Relaxed structures: MoW3S8

One point defect at a time was put into MoW3S8: S vacancy (site 1 of 4); S vacancy (site 3 of 4); S vacancy (site 4 of 4). The perfect cell has 24 atoms. Its lattice was held, and the atoms relaxed.

A neutral S vacancy (site 1 of 4) in MoW3S8 (Imm2), 24-atom cell, relaxed in PBE+D3(BJ):
23
Lattice="6.3065 0 0 -3.1533 -5.4623 0 -1.5766 2.7312 -12.125" pbc="T T T"
S -3.152 -1.823 -10.656
S -0.001 -1.823 -10.657
S -1.577 0.909 -10.654
S 1.577 0.911 -10.655
Mo -1.577 -0.916 -9.084
Mo 1.577 -0.916 -9.089
W 0 1.825 -9.085
W 3.153 1.825 -9.085
S 0.003 -1.82 -7.516
S 3.15 -1.82 -7.516
S 1.577 0.906 -7.516
S 4.73 0.91 -7.516
S -3.161 -3.644 -4.607
S 0.007 -3.645 -4.607
S -1.577 -0.901 -4.607
W -1.577 -4.601 -3.038
W 1.577 -4.551 -3.041
W 0.043 -1.795 -3.038
W 3.11 -1.795 -3.038
S -0.028 -3.624 -1.482
S 3.181 -3.624 -1.481
S 4.73 -0.942 -1.481
S 1.577 -0.909 -1.444

A neutral S vacancy (site 3 of 4) in MoW3S8 (Imm2), 24-atom cell, relaxed in PBE+D3(BJ):
23
Lattice="6.3065 0 0 -3.1533 -5.4623 0 -1.5766 2.7312 -12.125" pbc="T T T"
S 0 -1.836 -10.67
S -1.58 0.922 -10.661
S 1.58 0.922 -10.661
Mo -1.607 -0.939 -9.105
Mo 1.607 -0.939 -9.104
W 3.153 1.829 -9.102
W 0 1.857 -9.091
S 0 -1.788 -7.547
S 3.153 -1.821 -7.535
S 1.552 0.889 -7.542
S 4.755 0.889 -7.543
S -3.154 -3.639 -4.599
S 0.001 -3.639 -4.599
S -1.577 -0.91 -4.597
S 1.577 -0.911 -4.599
W -1.577 -4.551 -3.026
W 1.577 -4.551 -3.022
W 0 -1.819 -3.022
W 3.153 -1.82 -3.022
S -0.003 -3.642 -1.448
S 3.156 -3.642 -1.447
S 1.577 -0.906 -1.447
S 4.73 -0.909 -1.447

A neutral S vacancy (site 4 of 4) in MoW3S8 (Imm2), 24-atom cell, relaxed in PBE+D3(BJ):
23
Lattice="6.3065 0 0 -3.1533 -5.4623 0 -1.5766 2.7312 -12.125" pbc="T T T"
S -3.138 -1.822 -10.668
S -0.015 -1.822 -10.668
S -1.577 0.906 -10.658
Mo -1.577 -0.917 -9.101
Mo 1.577 -0.871 -9.111
W 0.038 1.812 -9.098
W 3.116 1.812 -9.098
S 0.032 -1.833 -7.548
S 3.121 -1.833 -7.548
S 1.577 0.909 -7.528
S 4.73 0.945 -7.543
S -3.153 -3.644 -4.598
S 0 -3.643 -4.597
S -1.576 -0.912 -4.599
S 1.576 -0.911 -4.598
W -1.577 -4.553 -3.021
W 1.577 -4.553 -3.022
W 0 -1.822 -3.021
W 3.153 -1.822 -3.025
S 0 -3.643 -1.447
S 3.153 -3.64 -1.447
S 1.579 -0.913 -1.447
S 4.727 -0.913 -1.447
